Relaxed structures: ZnTe

The amount of Al in ZnTe was varied, by putting it in place of one Zn atom in cells of 54, 32 and 16 atoms. In each cell the atoms and the lattice relaxed.

Al substituting for Zn in ZnTe (F-43m), 3.7% Al, relaxed in PBE:
{"group": "F-43m", "cell": {"a": 18.594}, "sites": [["Al", "4c", 0.25, 0.25, 0.25], ["Te", "4a", 0, 0, 0], ["Te", "16e", 0.1665, 0.1665, 0.3335], ["Te", "16e", 0.1667, 0.1667, 0.6667], ["Te", "24f", 0, 0, 0.3335], ["Te", "48h", 0.0005, 0.1667, 0.8333], ["Zn", "16e", 0.0832, 0.0832, 0.9168], ["Zn", "16e", 0.0835, 0.0835, 0.5835], ["Zn", "24g", 0.0838, 0.25, 0.75], ["Zn", "48h", 0.0823, 0.0823, 0.2483]]}

Al substituting for Zn in ZnTe (F-43m), 6.25% Al, relaxed in PBE:
{"group": "I-43m", "cell": {"a": 12.417}, "sites": [["Al", "2a", 0, 0, 0], ["Te", "8c", 0.1258, 0.1258, 0.1258], ["Te", "24g", 0.1245, 0.3747, 0.3747], ["Zn", "6b", 0, 0, 0.5], ["Zn", "24g", 0.0025, 0.2512, 0.7488]]}

Al substituting for Zn in ZnTe (F-43m), 12.5% Al, relaxed in PBE:
{"group": "F-43m", "cell": {"a": 12.473}, "sites": [["Al", "4c", 0.25, 0.25, 0.25], ["Te", "16e", 0.1237, 0.1237, 0.3763], ["Te", "16e", 0.1254, 0.1254, 0.8746], ["Zn", "4d", 0.25, 0.25, 0.75], ["Zn", "24f", 0, 0, 0.2466]]}
